Relaxed structures: TiRhZn

In TiRhZn, a fraction x of the Zn atoms was replaced by Cu. Every composition used one cell of 6 atoms with 2 of these sites, and the atoms and the lattice relaxed.

TiRhZn (Cmcm), relaxed in PBEsol (VASP):
{"group": "Cmcm", "cell": {"a": 4.172, "b": 8.391, "c": 5.007}, "sites": [["Rh", "4c", 0, 0.3925, 0.25], ["Ti", "4c", 0, 0.29, 0.75], ["Zn", "4a", 0, 0, 0]]}

Ti2Rh2ZnCu (C2/m), unstable to distortion according to a learned potential, relaxed in PBEsol (VASP):
{"group": "C2/m", "cell": {"a": 8.361, "b": 4.164, "c": 4.927, "beta": 90.87}, "sites": [["Cu", "2a", 0, 0, 0], ["Rh", "4i", 0.1073, 0.5, 0.2521], ["Ti", "4i", 0.2107, 0.5, 0.7557], ["Zn", "2c", 0, 0, 0.5]]}

TiRhCu (Cmcm), unstable to distortion according to a learned potential, relaxed in r2SCAN (VASP):
{"group": "Cmcm", "cell": {"a": 4.213, "b": 8.306, "c": 4.876}, "sites": [["Cu", "4a", 0, 0, 0], ["Rh", "4c", 0, 0.3873, 0.25], ["Ti", "4c", 0, 0.295, 0.75]]}

TiRhCu (Cmcm), unstable to distortion according to a learned potential, relaxed in PBEsol (VASP):
{"group": "Cmcm", "cell": {"a": 4.183, "b": 8.233, "c": 4.858}, "sites": [["Cu", "4a", 0, 0, 0], ["Rh", "4c", 0, 0.3883, 0.25], ["Ti", "4c", 0, 0.2945, 0.75]]}
